Tetragonal LaLuScCd3 from first principles

This crystal was derived from LaSc2Ag3 (P4/mmm) by replacing 50% of the Sc by Lu in an ordered pattern, then replacing Ag by Cd.

The DFT code relaxed the cell in r2SCAN, with the DFT code's soft PAW datasets, plane waves to 500 eV, Gaussian smearing of 0.1 eV. A copy was also relaxed with the hybrid HSE06, PBEsol and the machine-learned potential MACE-MPA-0.

Computing times, on virtual CPUs of a shared Intel Xeon server
Method | k-points | One run
r2SCAN | 6×6×6 | 2.3 min on 2 CPUs
PBEsol | 6×6×6 | 3.4 min on 1 CPU
HSE06 | 6×6×6 | 2.7 min on 16 CPUs
HISS | 6×6×6 | 3 min on 16 CPUs
MACE-MPA-0 | n/a | under 1 s on 1 CPU
One run is the wall time to compute the 12-atom cell from scratch, at fixed geometry with those k-points, plus any analysis of its bands, orbitals and charges, which differs between methods.

HSE06 tends to make a metal's bands too wide and its moments too large, so a GGA is often nearer to measurement. The density of states is a broadened average over interpolated bands, and can be 20% or more from the value at the Fermi level itself.

The crystal is tetragonal (I4/mmm). Its primitive cell in POSCAR format:
LaLuScCd3
1.0
-3.6395 3.6395 0
-3.6395 -3.6395 0
3.6395 0 11.434
Lu Sc Cd La
2 2 6 2
Direct
0.1733 0.1733 0.3467
0.8267 0.8267 0.6533
0.6719 0.6719 0.3437
0.3281 0.3281 0.6563
0.25 0.75 0.5
0.75 0.25 0.5
0.0984 0.5984 0.1968
0.5984 0.0984 0.1968
0.4016 0.9016 0.8032
0.9016 0.4016 0.8032
0 0 0
0.5 0.5 0

Formation energy (eV/atom): r2SCAN gives −0.333, HSE06 gives −0.334, PBEsol gives −0.299, MACE-MPA-0 gives −0.299
Volume per atom (Å³): r2SCAN gives 25.24, HSE06 gives 25.74, PBEsol gives 24.23, MACE-MPA-0 gives 25.69
Bulk modulus (GPa): MACE-MPA-0 gives 55
Density of states within 0.4 eV of E_F (states/eV per atom): r2SCAN gives 0.86, HSE06 gives 0.71, PBEsol gives 0.96
Highest phonon at Γ (cm⁻¹): r2SCAN gives 174, PBEsol gives 179, MACE-MPA-0 gives 152

It has no band gap in r2SCAN. It has none in HSE06 or HISS either.

At 0 K, r2SCAN finds no imaginary vibration at the zone centre.